Computed properties of K2InTlI6 (R3)

This crystal was modelled from K2YTlI6 (R3) by replacing Y by Sc, then replacing Sc by In.

Method
Structure relaxed by r2SCAN in our DFT code. Also run on that structure: the hybrid HSE06 (VASP). Relaxed separately: PBEsol (our DFT code) and the machine-learned potential PET-OMat-S.

Computing times, on virtual CPUs of a shared AMD EPYC server
Method | k-points | One run
r2SCAN (our DFT code) | 4×4×4 | 94 s on 1 CPU
PBEsol (our DFT code) | 4×4×4 | 49 s on 1 CPU
SCAN (GPAW) | 4×4×4 | not given
MVS (VASP) | 4×4×4 | not given
HISS (our DFT code) | 2×2×2 | 79 s on 1 CPU
HSE06 (VASP) | 2×2×2 | not given
PET-OMat-S | n/a | under 1 s on 1 CPU
One run is the wall time to compute the 10-atom cell from scratch, at fixed geometry with those k-points, plus any analysis of its bands, orbitals and charges, which differs between methods.

Spin-orbit coupling is left out of the properties listed below, though the crystal holds I and Tl. The formation energy's elemental references include the I2 molecule.

Structure
Trigonal, R3 (No. 146, hexagonal axes), with a = 8.567 Å, c = 21.577 Å
K 3a (0, 0, 0.9958), 3a (0, 0, 0.4836)
In 3a (0, 0, 0.6931)
I 9b (0.3612, 0.0773, 0.1028), 9b (0.2981, 0.3731, 0.2778)
Tl 3a (0, 0, 0.1998)

K has 6 I at 3.52 to 3.65 Å; Tl has 6 I at 3.38 to 3.51 Å; In has 6 I at 2.94 to 2.96 Å.

Properties
Property | r2SCAN | HSE06 | PBEsol | PET-OMat-S
Band gap (eV) | 1.68 | 2.06 | 1.20 | n/a
Formation energy (eV/atom) | −1.206 | n/a | −1.068 | −1.042
Volume per atom (Å³) | 45.71 | n/a | 43.53 | 47.37
Mean static permittivity | 10.1 | n/a | 11.2 | n/a
Bulk modulus (GPa) | n/a | n/a | 13 | 11
Harmonic-mean electron mass (m_e) | 0.569 | n/a | 0.495 | n/a
Harmonic-mean hole mass (m_e) | 1.13 | n/a | 0.95 | n/a

In r2SCAN the gap is indirect; the valence edge is mainly I p; the conduction edge is mainly I p and In s. Local-orbital LDA in the program SIESTA disagrees on the harmonic-mean hole mass, giving 1.49 m_e.

Stability
At 0 K, r2SCAN finds no imaginary vibration at the zone centre.